Tetragonal Ti8NiZn3 from first principles

The starting structure is a calculated one, made by putting other elements into a structure from the Materials Project or the Crystallography Open Database and relaxing it with the learned potential PET-OMat.

How was it computed?
Our DFT code relaxed the cell in r2SCAN, with our DFT code's soft PAW datasets, plane waves to 500 eV, Gaussian smearing of 0.1 eV. That geometry also served for the hybrid HSE06 (our DFT code). A copy was also relaxed with PBEsol (our DFT code).

Computing times, on virtual CPUs of a shared AMD EPYC server
Method | k-points | One run
r2SCAN (our DFT code) | 11×11×2 | 94 s on 1 CPU
r2SCAN (VASP) | 11×11×2 | not given
PBEsol (our DFT code) | 11×11×2 | 68 s on 1 CPU
MS1 (VASP) | 11×11×2 | not given
r2SCAN+rVV10 (our DFT code) | 11×11×2 | 57 s on 1 CPU
HSE06 (our DFT code) | 10×10×2 | 60 s on 8 CPUs
HISS (our DFT code) | 10×10×2 | 68 s on 8 CPUs
One run is the wall time to compute the 12-atom cell from scratch, at fixed geometry with those k-points, plus any analysis of its bands, orbitals and charges, which differs between methods.

The properties listed below are for a state with no moment on Ni. HSE06 tends to make a metal's bands too wide and its moments too large, so a GGA is often nearer to measurement. The density of states is a broadened average over interpolated bands, and can be 20% or more from the value at the Fermi level itself.

Where are the atoms?
data_Ti8NiZn3
_symmetry_space_group_name_H-M 'P4/mmm'
_symmetry_Int_Tables_number 123
_cell_length_a 2.997
_cell_length_b 2.997
_cell_length_c 20.925
_cell_angle_alpha 90
_cell_angle_beta 90
_cell_angle_gamma 90
loop_
_atom_site_label
_atom_site_fract_x
_atom_site_fract_y
_atom_site_fract_z
Ti1 0 0 0.1605
Ti2 0 0 0.3279
Ti3 0.5 0.5 0.0731
Ti4 0.5 0.5 0.4164
Ni1 0 0 0
Zn1 0 0 0.5
Zn2 0.5 0.5 0.2442

What is known of its stability?
At 0 K, PBEsol finds no imaginary vibration at the zone centre.

What does the calculation predict?
Formation energy (eV/atom): r2SCAN gives −0.217, PBEsol gives −0.206
Volume per atom (Å³): r2SCAN gives 15.66, PBEsol gives 15.29
Bulk modulus (GPa): PBEsol gives 130
Density of states within 0.4 eV of E_F (states/eV per atom): r2SCAN gives 0.79, HSE06 gives 0.56, PBEsol gives 0.90
Shear modulus (GPa): PBEsol gives 51

It has no band gap in r2SCAN, and the states at the Fermi level are mainly Ti d. It has none in HSE06 or HISS either.